Relaxed structures: CoNi5Zn6

Films of CoNi5Zn6 with (010) faces were cut to different thicknesses. Each has the bulk's composition, and bare surfaces. Indices refer to the conventional cell of the ordered crystal (Cmmm). On the cubic axes of the simpler crystal in which Co and Ni aren't told apart, (010) is of the type {110}. The in-plane lattice was held at the bulk's, and all atoms relaxed.

CoNi5Zn6 (Cmmm), relaxed in PBEsol (VASP) (doubtful: it relaxed to a cell whose proportions differ from the given one's by over 8%):
{"group": "Cmmm", "cell": {"a": 3.867, "b": 11.59, "c": 6.136}, "sites": [["Co", "2a", 0, 0, 0], ["Ni", "2d", 0, 0, 0.5], ["Ni", "4i", 0, 0.3332, 0], ["Ni", "4j", 0, 0.3325, 0.5], ["Zn", "4l", 0, 0.5, 0.249], ["Zn", "8n", 0, 0.1661, 0.2489]]}

The (010) surface of CoNi5Zn6 (Cmmm), 5.8 Å film, relaxed in r2SCAN (VASP):
12
Lattice="5.8121 0 0 0 3.988 0 0 0 16.8817" pbc="T T F"
Zn 1.45 1.994 6.382
Zn 4.362 1.994 6.382
Ni 0 0 6.55
Ni 2.906 0 6.546
Zn 1.454 0 8.441
Zn 4.358 0 8.441
Co 0 1.994 8.441
Ni 2.906 1.994 8.441
Ni 0 0 10.332
Ni 2.906 0 10.336
Zn 1.45 1.994 10.5
Zn 4.362 1.994 10.5

The (010) surface of CoNi5Zn6 (Cmmm), 5.8 Å film, relaxed in PBEsol (VASP):
12
Lattice="6.1364 0 0 0 3.8671 0 0 0 16.8817" pbc="T T F"
Zn 1.533 1.934 6.445
Zn 4.604 1.934 6.445
Ni 0 0 6.624
Ni 3.068 0 6.608
Zn 1.539 0 8.441
Zn 4.597 0 8.441
Co 0 1.934 8.441
Ni 3.068 1.934 8.441
Ni 0 0 10.257
Ni 3.068 0 10.274
Zn 1.533 1.934 10.437
Zn 4.604 1.934 10.437

The (010) surface of CoNi5Zn6 (Cmmm), 11.6 Å film, relaxed in r2SCAN (VASP):
24
Lattice="5.8121 0 0 0 3.988 0 0 0 22.6768" pbc="T T F"
Zn 1.456 1.994 6.223
Zn 4.356 1.994 6.223
Ni 0 0 6.496
Ni 2.906 0 6.494
Co 0 1.994 8.253
Ni 2.906 1.994 8.277
Zn 1.451 0 8.417
Zn 4.361 0 8.417
Zn 1.444 1.994 10.276
Zn 4.368 1.994 10.276
Ni 0 0 10.396
Ni 2.906 0 10.408
Ni 0 1.994 12.281
Ni 2.906 1.994 12.269
Zn 1.444 0 12.401
Zn 4.368 0 12.401
Zn 1.451 1.994 14.259
Zn 4.361 1.994 14.259
Co 0 0 14.424
Ni 2.906 0 14.4
Ni 0 1.994 16.18
Ni 2.906 1.994 16.183
Zn 1.456 0 16.454
Zn 4.356 0 16.454

The (010) surface of CoNi5Zn6 (Cmmm), 11.6 Å film, relaxed in PBEsol (VASP):
24
Lattice="6.1364 0 0 0 3.8671 0 0 0 22.6768" pbc="T T F"
Zn 1.541 1.934 6.412
Zn 4.596 1.934 6.412
Ni 0 0 6.649
Ni 3.068 0 6.642
Co 0 1.934 8.364
Ni 3.068 1.934 8.403
Zn 1.533 0 8.493
Zn 4.603 0 8.493
Zn 1.521 1.934 10.336
Zn 4.615 1.934 10.336
Ni 0 0 10.398
Ni 3.068 0 10.411
Zn 1.521 0 12.34
Zn 4.615 0 12.34
Ni 0 1.934 12.279
Ni 3.068 1.934 12.266
Zn 1.533 1.934 14.183
Zn 4.603 1.934 14.183
Co 0 0 14.312
Ni 3.068 0 14.273
Ni 0 1.934 16.028
Ni 3.068 1.934 16.035
Zn 1.541 0 16.265
Zn 4.596 0 16.265

The (010) surface of CoNi5Zn6 (Cmmm), 17.4 Å film, relaxed in r2SCAN (VASP):
36
Lattice="5.8121 0 0 0 3.988 0 0 0 28.4719" pbc="T T F"
Zn 1.456 1.994 6.118
Zn 4.356 1.994 6.118
Ni 0 0 6.393
Ni 2.906 0 6.394
Co 0 1.994 8.165
Ni 2.906 1.994 8.189
Zn 1.45 0 8.315
Zn 4.362 0 8.315
Zn 1.443 1.994 10.2
Zn 4.369 1.994 10.2
Ni 0 0 10.287
Ni 2.906 0 10.296
Ni 0 1.994 12.227
Ni 2.906 1.994 12.215
Zn 1.448 0 12.263
Zn 4.364 0 12.263
Co 0 0 14.236
Ni 2.906 0 14.236
Zn 1.449 1.994 14.236
Zn 4.364 1.994 14.236
Zn 1.448 0 16.209
Zn 4.364 0 16.209
Ni 0 1.994 16.245
Ni 2.906 1.994 16.257
Ni 0 0 18.185
Ni 2.906 0 18.176
Zn 1.443 1.994 18.272
Zn 4.369 1.994 18.272
Zn 1.45 0 20.157
Zn 4.362 0 20.157
Co 0 1.994 20.307
Ni 2.906 1.994 20.283
Ni 0 0 22.079
Ni 2.906 0 22.078
Zn 1.456 1.994 22.354
Zn 4.356 1.994 22.354

The (010) surface of CoNi5Zn6 (Cmmm), 17.4 Å film, relaxed in PBEsol (VASP):
36
Lattice="6.1364 0 0 0 3.8671 0 0 0 28.4719" pbc="T T F"
Zn 1.544 1.934 6.411
Zn 4.593 1.934 6.411
Ni 0 0 6.645
Ni 3.068 0 6.64
Co 0 1.934 8.356
Ni 3.068 1.934 8.405
Zn 1.531 0 8.488
Zn 4.605 0 8.488
Zn 1.519 1.934 10.34
Zn 4.618 1.934 10.34
Ni 0 0 10.391
Ni 3.068 0 10.399
Zn 1.528 0 12.316
Zn 4.609 0 12.316
Ni 0 1.934 12.297
Ni 3.068 1.934 12.284
Co 0 0 14.236
Ni 3.068 0 14.236
Zn 1.53 1.934 14.236
Zn 4.606 1.934 14.236
Zn 1.528 0 16.156
Zn 4.609 0 16.156
Ni 0 1.934 16.175
Ni 3.068 1.934 16.188
Ni 0 0 18.081
Ni 3.068 0 18.072
Zn 1.519 1.934 18.132
Zn 4.618 1.934 18.132
Zn 1.531 0 19.984
Zn 4.605 0 19.984
Co 0 1.934 20.115
Ni 3.068 1.934 20.067
Ni 0 0 21.827
Ni 3.068 0 21.832
Zn 1.544 1.934 22.061
Zn 4.593 1.934 22.061
